Relaxed structures: LaZnSbS

In LaZnSbS, every Zn atom was replaced by Co, Cu, Cd or Hg. Each began in the structure of LaZnSbS, and the atoms and the lattice relaxed within its symmetry.

LaZnSbS (R-3m), relaxed in PBEsol (VASP):
{"group": "R-3m", "cell": {"a": 4.563, "c": 34.541}, "sites": [["La", "6c", 0, 0, 0.1129], ["S", "6c", 0, 0, 0.1966], ["Sb", "6c", 0, 0, 0.3837], ["Zn", "6c", 0, 0, 0.3036]]}

LaCoSbS (R-3m), relaxed in PBEsol (VASP):
{"group": "R-3m", "cell": {"a": 4.353, "c": 34.293}, "sites": [["Co", "6c", 0, 0, 0.3046], ["La", "6c", 0, 0, 0.1078], ["S", "6c", 0, 0, 0.1955], ["Sb", "6c", 0, 0, 0.3751]]}

LaCuSbS (R-3m), unstable to distortion according to a learned potential, relaxed in PBEsol (VASP):
{"group": "R-3m", "cell": {"a": 4.498, "c": 33.244}, "sites": [["Cu", "6c", 0, 0, 0.2944], ["La", "6c", 0, 0, 0.1087], ["S", "6c", 0, 0, 0.1973], ["Sb", "6c", 0, 0, 0.3744]]}

LaCdSbS (R-3m), relaxed in PBEsol (VASP):
{"group": "R-3m", "cell": {"a": 4.682, "c": 35.054}, "sites": [["Cd", "6c", 0, 0, 0.3045], ["La", "6c", 0, 0, 0.1154], ["S", "6c", 0, 0, 0.1967], ["Sb", "6c", 0, 0, 0.3893]]}

LaHgSbS (R-3m), relaxed in PBEsol (VASP):
{"group": "R-3m", "cell": {"a": 4.7, "c": 35.004}, "sites": [["Hg", "6c", 0, 0, 0.301], ["La", "6c", 0, 0, 0.1155], ["S", "6c", 0, 0, 0.1967], ["Sb", "6c", 0, 0, 0.3889]]}

LaCdSbS (R-3m), held on the lattice of LaZnSbS, relaxed in r2SCAN (VASP):
{"group": "R-3m", "cell": {"a": 4.607, "c": 35.261}, "sites": [["Cd", "6c", 0, 0, 0.3053], ["La", "6c", 0, 0, 0.1145], ["S", "6c", 0, 0, 0.1962], ["Sb", "6c", 0, 0, 0.3889]]}

LaCdSbS (R-3m), held on the lattice of LaZnSbS, relaxed in PBEsol (VASP):
{"group": "R-3m", "cell": {"a": 4.567, "c": 34.504}, "sites": [["Cd", "6c", 0, 0, 0.3052], ["La", "6c", 0, 0, 0.1145], ["S", "6c", 0, 0, 0.1963], ["Sb", "6c", 0, 0, 0.3898]]}
